Trigonal BaSrCuZn from first principles

This crystal was derived from BaSrPtZn (R3m) by replacing Pt by Cu.

Our DFT code relaxed the cell in r2SCAN, with our DFT code's soft PAW datasets, plane waves to 500 eV, Gaussian smearing of 0.1 eV. A copy was also relaxed with the hybrid HSE06 (our DFT code).

Computing times, on virtual CPUs of a shared AMD EPYC server
Method | k-points | One run
r2SCAN (our DFT code) | 10×10×10 | 1.7 min on 1 CPU
r2SCAN+D3(BJ)-ATM (our DFT code) | 10×10×10 | 64 s on 1 CPU
HSE06 (our DFT code) | 8×8×8 | 50 s on 8 CPUs
HSE12+SOC (our DFT code) | 8×8×8 | 4.3 min on 16 CPUs
One run is the wall time to compute the 4-atom cell from scratch, at fixed geometry with those k-points, plus any analysis of its bands, orbitals and charges, which differs between methods.

The plasma energy is the unscreened one, from the bands' slopes on the Fermi surface, which was sampled on a fine grid of its own, and not on the k-mesh. It is not the plasmon's energy, which is shifted by transitions between bands. Among metals that have been measured, Drude fits to optical data mostly come within 10% of such values for simple and noble metals. They are up to about 40% lower for transition metals and their compounds, and lower still for strongly correlated ones. The mean over directions is a root mean square. The resistivity is only the part that phonons cause in a perfect, ordered crystal, by the Boltzmann equation with harmonic phonons and no thermal expansion. In tests, half of 74 compounds measured 1.1 to 2 times r2SCAN's value, or 1.2 to 2.1 times PBEsol's, in part from their defects. A quarter measured more, carbides often several times as much, and a few about a third less than was computed. The mean over directions is the inverse of the mean conductivity, and is near a polycrystal's value. HSE06 tends to make a metal's bands too wide and its moments too large, so a GGA is often nearer to measurement.

The crystal is trigonal (R3m). Its primitive cell in POSCAR format:
BaSrCuZn
1.0
-2.2305 3.8633 0
2.2305 3.8633 0
-2.2305 -1.2878 -8.199
Zn Sr Ba Cu
1 1 1 1
Direct
0.5778 0.8445 0.2667
0.8308 0.3384 0.5076
0.9995 0.001 0.0015
0.2444 0.5113 0.2669

At 0 K, r2SCAN finds no imaginary vibration in a supercell of 256 atoms.

Property | r2SCAN | HSE06
Formation energy (eV/atom) | −0.127 | −0.127
Volume per atom (Å³) | 35.32 | 36.55
Resistivity from phonons at 300 K (mean over directions), in μΩ cm | 37.4 | n/a
Drude plasma energy (mean over directions), in eV | 3.63 | n/a

It has no band gap in r2SCAN. It has none in HSE06 or HSE12+SOC either. Local-orbital LDA in the program SIESTA disagrees on the volume per atom, giving 31.16 Å³.